Relaxed structures: TiH2

The outermost plane of Ti on both faces of a (110) film of TiH2 was replaced by Sc or Lu. The film has 15 atoms in its cell. They relaxed, at the in-plane lattice that an earlier step gave it.

A (110) film of TiH2, about 8 Å thick, relaxed in PBE (GPAW):
15
Lattice="4.4227 0 0 0 3.1273 0 0 0 19.2547" pbc="T T F"
H 1.127 0 6.421
H 3.296 0 6.421
Ti 2.211 1.564 6.793
Ti 0 0 7.992
H 1.032 1.564 8.148
H 3.391 1.564 8.148
H 1.063 0 9.627
H 3.36 0 9.627
Ti 2.211 1.564 9.627
H 1.032 1.564 11.107
H 3.391 1.564 11.107
Ti 0 0 11.262
Ti 2.211 1.564 12.462
H 1.127 0 12.834
H 3.296 0 12.834

A (110) film of TiH2, about 8 Å thick, with Lu for the outermost Ti, relaxed in PBE (GPAW):
15
Lattice="4.4227 0 0 0 3.1273 0 0 0 19.3934" pbc="T T F"
H 0.911 0 6.343
H 3.512 0 6.343
Lu 2.211 1.564 6.472
Ti 0 0 8.037
H 1.065 1.564 8.153
H 3.358 1.564 8.153
H 1.075 0 9.697
H 3.347 0 9.697
Ti 2.211 1.564 9.697
H 1.065 1.564 11.241
H 3.358 1.564 11.241
Ti 0 0 11.356
Lu 2.211 1.564 12.922
H 0.911 0 13.05
H 3.512 0 13.05
